Relaxed structures: Fe3Ge

In Fe3Ge, one Fe atom in 18 was replaced by Mn, Co or Ni. All runs used one cell of 24 atoms, in which the atoms and the lattice relaxed.

Mn substituting for Fe in Fe3Ge (P63/mmc), 1 in 18, spin-polarized, relaxed in PBEsol:
24
Lattice="5.0598 0 4.135 -2.5311 4.3836 4.1364 -2.5311 -4.3836 4.1364" pbc="T T T"
Fe -0.007 -1.423 3.104
Fe -1.235 0.71 3.101
Fe 1.23 0.701 3.101
Fe -2.531 -2.957 5.17
Ge -0.001 -2.921 5.175
Fe -1.23 -0.707 5.166
Fe 1.233 -0.714 5.166
Fe 3.831 -0.713 5.17
Fe 0.003 1.419 5.172
Ge -2.531 1.459 5.17
Ge 2.53 1.463 5.165
Fe -1.302 3.67 5.169
Fe 1.298 -3.683 7.238
Ge -2.528 -1.461 7.239
Ge 2.525 -1.461 7.237
Mn -0.001 -1.401 7.238
Fe -3.827 0.71 7.24
Fe -1.24 0.716 7.239
Fe 1.237 0.716 7.237
Ge -0.001 2.919 7.238
Fe 2.535 2.961 7.236
Fe -1.236 -0.714 9.309
Fe 1.228 -0.707 9.31
Fe -0.006 1.419 9.304

Co substituting for Fe in Fe3Ge (P63/mmc), 1 in 18, spin-polarized, relaxed in PBEsol:
24
Lattice="5.0329 0 4.1412 -2.5165 4.3899 4.1412 -2.5165 -4.3899 4.1412" pbc="T T T"
Fe 0.005 -1.438 3.106
Fe -1.225 0.714 3.11
Fe 1.218 0.697 3.108
Fe -2.516 -2.953 5.176
Ge 0.001 -2.913 5.18
Fe -1.231 -0.707 5.178
Fe 1.222 -0.698 5.184
Fe 3.801 -0.707 5.182
Fe -0.001 1.443 5.172
Ge -2.516 1.472 5.176
Ge 2.516 1.477 5.173
Fe -1.285 3.683 5.171
Fe 1.299 -3.693 7.245
Ge -2.495 -1.462 7.245
Co 0 -1.504 7.247
Ge 2.495 -1.462 7.249
Fe -3.808 0.714 7.243
Fe -1.222 0.713 7.245
Fe 1.222 0.713 7.249
Ge 0 2.921 7.247
Fe 2.511 2.952 7.247
Fe -1.222 -0.698 9.31
Fe 1.231 -0.707 9.316
Fe 0.001 1.443 9.322

Ni substituting for Fe in Fe3Ge (P63/mmc), 1 in 18, spin-polarized, relaxed in PBEsol:
24
Lattice="5.0344 0 4.1402 -2.5166 4.3919 4.1394 -2.5166 -4.3919 4.1394" pbc="T T T"
Fe 0.003 -1.444 3.109
Fe -1.232 0.713 3.11
Fe 1.211 0.687 3.107
Fe -2.516 -2.948 5.174
Ge 0.003 -2.911 5.18
Fe -1.228 -0.706 5.177
Fe 1.231 -0.696 5.181
Fe 3.807 -0.706 5.179
Fe 0.002 1.447 5.167
Ge -2.516 1.474 5.174
Ge 2.515 1.481 5.17
Fe -1.289 3.686 5.171
Fe 1.307 -3.704 7.242
Ge -2.503 -1.464 7.241
Ni 0.001 -1.496 7.244
Ge 2.504 -1.464 7.248
Fe -3.801 0.713 7.239
Fe -1.23 0.714 7.241
Fe 1.231 0.714 7.248
Ge 0.001 2.915 7.244
Fe 2.515 2.948 7.241
Fe -1.23 -0.696 9.308
Fe 1.23 -0.706 9.312
Fe -0.001 1.447 9.322
